YSc2F9 (P-3m1)

This crystal was derived from ScF3 (R32) by replacing 33.3% of the Sc by Y in an ordered pattern.

How was it computed?
PBE: plane-wave DFT (our DFT code), gave the structure
r2SCAN0: hybrid DFT (VASP), at the PBE geometry
PET-MAD-S 1.6+D3(BJ): machine-learned potential, relaxed for itself
r2SCAN+D3(BJ)-ATM: meta-GGA DFT (our DFT code), at the PBE geometry

Computing times, on virtual CPUs of a shared Intel Xeon (Granite Rapids) server
Method | k-points | One run
PBE (our DFT code) | 5×5×4 | 39 s on 1 CPU
r2SCAN+D3(BJ)-ATM (our DFT code) | 5×5×4 | 74 s on 1 CPU
r2SCAN0 (VASP) | 3×3×2 | not given
PET-MAD-S 1.6+D3(BJ) | n/a | under 1 s on 1 CPU
One run is the wall time to compute the 12-atom cell from scratch, at fixed geometry with those k-points, plus any analysis of its bands, orbitals and charges, which differs between methods.

Where are the atoms?
The crystal is trigonal, P-3m1 (No. 164), with a = 5.889 Å, c = 7.233 Å. Its sites are F 6i (0.3462, 0.1731, 0.178), 3f (0, 1/2, 1/2); Y 1a (0, 0, 0); Sc 2d (2/3, 1/3, 0.343). Y has 6 F at 2.18 Å; Sc has 6 F at 2.03 to 2.04 Å.

What does the calculation predict?
Property | Method and value
Band gap (eV) | PBE gives 6.44, r2SCAN0 gives 10.30, r2SCAN+D3(BJ)-ATM gives 7.15
Volume per atom (Å³) | PBE gives 18.10, PET-MAD-S 1.6+D3(BJ) gives 17.61
Mean static permittivity | PBE gives 7.8
Bulk modulus (GPa) | PBE gives 83, PET-MAD-S 1.6+D3(BJ) gives 90
Mean electronic permittivity | PBE gives 2.13, r2SCAN+D3(BJ)-ATM gives 2.03
Shear modulus (GPa) | PBE gives 36, PET-MAD-S 1.6+D3(BJ) gives 37

In PBE the gap is indirect; the valence edge is mainly F p; the conduction edge is mainly Sc d.

What is known of its stability?
At 0 K, PBE finds no imaginary vibration at the zone centre, though PET-MAD-S 1.6+D3(BJ) finds it unstable, with imaginary vibration in a supercell of 48 atoms (down to 51i cm⁻¹).